Relaxed structures: Hf2TaSe4Te2

In Hf2TaSe4Te2, every Hf atom was replaced by Zr or Sn. Each began in the structure of Hf2TaSe4Te2, and the atoms and the lattice relaxed within its symmetry.

Hf2TaSe4Te2 (C2/m), relaxed in rVV10 (our DFT code):
{"group": "C2/m", "cell": {"a": 14.434, "b": 3.768, "c": 9.444, "beta": 109.26}, "sites": [["Hf", "4i", 0.1632, 0.5, 0.8379], ["Se", "4i", 0.029, 0.5, 0.3194], ["Se", "4i", 0.1364, 0, 0.0211], ["Ta", "2c", 0, 0, 0.5], ["Te", "4i", 0.2069, 0, 0.6335]]}

Hf2TaSe4Te2 (C2/m), relaxed in HSE06+D3(BJ) (our DFT code):
{"group": "C2/m", "cell": {"a": 13.821, "b": 3.657, "c": 8.999, "beta": 107.87}, "sites": [["Hf", "4i", 0.1621, 0.5, 0.8387], ["Se", "4i", 0.0329, 0.5, 0.3154], ["Se", "4i", 0.1341, 0, 0.0299], ["Ta", "2c", 0, 0, 0.5], ["Te", "4i", 0.2087, 0, 0.6289]]}

Hf2TaSe4Te2 (C2/m), relaxed in rev-vdW-DF2 (CP2K):
{"group": "C2/m", "cell": {"a": 14.416, "b": 3.725, "c": 9.434, "beta": 110.24}, "sites": [["Hf", "4i", 0.164, 0.5, 0.8374], ["Se", "4i", 0.0282, 0.5, 0.3206], ["Se", "4i", 0.1366, 0, 0.0178], ["Ta", "2c", 0, 0, 0.5], ["Te", "4i", 0.2073, 0, 0.635]]}

Zr2TaSe4Te2 (C2/m), relaxed in r2SCAN+D3(BJ) (our DFT code):
{"group": "C2/m", "cell": {"a": 14.348, "b": 3.737, "c": 9.383, "beta": 109.28}, "sites": [["Se", "4i", 0.0288, 0.5, 0.3232], ["Se", "4i", 0.1368, 0, 0.0217], ["Ta", "2c", 0, 0, 0.5], ["Te", "4i", 0.2054, 0, 0.6314], ["Zr", "4i", 0.1639, 0.5, 0.8381]]}

Zr2TaSe4Te2 (C2/m), relaxed in HSE06+D3(BJ) (our DFT code):
{"group": "C2/m", "cell": {"a": 13.786, "b": 3.657, "c": 8.983, "beta": 107.48}, "sites": [["Se", "4i", 0.0344, 0.5, 0.3163], ["Se", "4i", 0.1332, 0, 0.0335], ["Ta", "2c", 0, 0, 0.5], ["Te", "4i", 0.2088, 0, 0.6278], ["Zr", "4i", 0.1616, 0.5, 0.8399]]}

Sn2TaSe4Te2 (C2/m), relaxed in r2SCAN+D3(BJ) (our DFT code):
{"group": "C2/m", "cell": {"a": 14.345, "b": 3.749, "c": 9.532, "beta": 103.92}, "sites": [["Se", "4i", 0.0248, 0.5, 0.321], ["Se", "4i", 0.1373, 0, 0.0309], ["Sn", "4i", 0.1657, 0.5, 0.8455], ["Ta", "2c", 0, 0, 0.5], ["Te", "4i", 0.1969, 0, 0.6219]]}

Sn2TaSe4Te2 (C2/m), relaxed in HSE06+D3(BJ) (our DFT code):
{"group": "C2/m", "cell": {"a": 13.801, "b": 3.684, "c": 9.229, "beta": 101.84}, "sites": [["Se", "4i", 0.0298, 0.5, 0.3156], ["Se", "4i", 0.1344, 0, 0.04], ["Sn", "4i", 0.1627, 0.5, 0.848], ["Ta", "2c", 0, 0, 0.5], ["Te", "4i", 0.2001, 0, 0.6198]]}

Sn2TaSe4Te2 (C2/m), relaxed in rev-vdW-DF2 (CP2K):
{"group": "C2/m", "cell": {"a": 14.032, "b": 3.786, "c": 9.689, "beta": 100.43}, "sites": [["Se", "4i", 0.0317, 0.5, 0.326], ["Se", "4i", 0.1317, 0, 0.0433], ["Sn", "4i", 0.1643, 0.5, 0.8539], ["Ta", "2c", 0, 0, 0.5], ["Te", "4i", 0.198, 0, 0.6148]]}
